Hexagonal Ag3As from first principles

The starting structure is that of Cu3P (P6_3cm), with P replaced by As and Cu replaced by Ag.

We optimised the atoms and lattice with plane-wave PBEsol in VASP, keeping the symmetry. For comparison we relaxed it with the machine-learned potential PET-OMat-S.

Computing times, on virtual CPUs of a shared server
Method | k-points | One run
PBEsol (VASP) | 5×5×4 | 3.1 min on 4 CPUs
PET-OMat-S | n/a | under 1 s on 1 CPU
One run is the wall time to compute the 24-atom cell from scratch, at fixed geometry with those k-points, plus any analysis of its bands, orbitals and charges, which differs between methods.

The density of states is a broadened average over interpolated bands, and can be 20% or more from the value at the Fermi level itself.

The crystal is hexagonal, P63cm (No. 185), with a = 7.756 Å, c = 8.160 Å. Its sites are As 6c (0, 0.6639, 0.257); Ag 6c (0, 0.3749, 0.428), 4b (1/3, 2/3, 0.158), 2a (0, 0, 0.343), 6c (0, 0.2741, 0.086).

Property | PBEsol | PET-OMat-S
Formation energy (eV/atom) | 0.092 | 0.076
Bulk modulus (GPa) | n/a | 76
Density of states within 0.4 eV of E_F (states/eV per atom) | 0.24 | n/a

At 0 K, PET-OMat-S finds no imaginary vibration at the zone centre. In PBEsol it is unstable against its elements.